Computed properties of YHgO6I (P312)

This crystal was built from AcHgO6I (P312) by replacing Ac by Y.

Our DFT code relaxed the cell in r2SCAN, with our DFT code's soft PAW datasets, plane waves to 590 eV, Gaussian smearing of 0.02 eV. That geometry also served for the hybrid HSE06 (VASP). A copy was also relaxed with PBEsol (our DFT code).

Computing times, on virtual CPUs of a shared AMD EPYC server
Method | k-points | One run
r2SCAN (our DFT code) | 5×5×5 | 65 s on 1 CPU
PBEsol (our DFT code) | 5×5×5 | 23 s on 1 CPU
r2SCAN+D3(BJ) (our DFT code) | 5×5×5 | 26 s on 1 CPU
MS1 (VASP) | 5×5×5 | not given
B1WC (VASP) | 3×3×3 | not given
HSE06 (VASP) | 3×3×3 | not given
HSE06+BSE (VASP) | 6×6×6 | not given
One run is the wall time to compute the 9-atom cell from scratch, at fixed geometry with those k-points, plus any analysis of its bands, orbitals and charges, which differs between methods. The time of a method with +BSE in its name includes its semilocal bands and screening, but not the run whose gap it borrows.

Spin-orbit coupling is left out of the properties listed below, though the crystal holds Hg and I. The formation energy's elemental references include the I2 molecule.

Band gap (eV): r2SCAN gives 1.94, HSE06 gives 2.97, PBEsol gives 1.28
Formation energy (eV/atom): r2SCAN gives −1.319, PBEsol gives −1.272
Volume per atom (Å³): r2SCAN gives 13.72, PBEsol gives 13.63
Bulk modulus (GPa): PBEsol gives 130
Harmonic-mean electron mass (m_e): r2SCAN gives 0.435, PBEsol gives 0.425
Harmonic-mean hole mass (m_e): r2SCAN gives 2.38, PBEsol gives 2.33

In r2SCAN the gap is indirect; the valence edge is mainly O p. Excitons were added by the Bethe-Salpeter equation (HSE06+BSE, in VASP), on r2SCAN bands moved rigidly to the gap of HSE06. In tests, such excitons' binding energies lay 10 to 90% above those of published calculations. The ions are held still. In a polar crystal their screening weakens the real binding, at times severalfold if it is well under 1 eV. In HSE06+BSE, the lowest direct exciton's binding energy is 0.73 eV. The binding energy counts from the smallest direct gap, and that exciton is dark or weak.

At 0 K, r2SCAN finds it unstable, with imaginary vibration at the zone centre (down to 33i cm⁻¹).

The crystal is trigonal (P312). Its primitive cell in POSCAR format:
YHgO6I
1.0
-2.7442 4.7531 0
-2.7442 -4.7531 0
0 0 4.7331
O I Hg Y
6 1 1 1
Direct
0.3939 0.0429 0.7709
0.9571 0.3511 0.7709
0.6489 0.6061 0.7709
0.9571 0.6061 0.2291
0.6489 0.0429 0.2291
0.3939 0.3511 0.2291
0.6667 0.3333 0
0 0 0
0.3333 0.6667 0.5

Y has 6 O at 2.31 Å; Hg has 6 O at 2.32 Å; I has 6 O at 1.89 Å.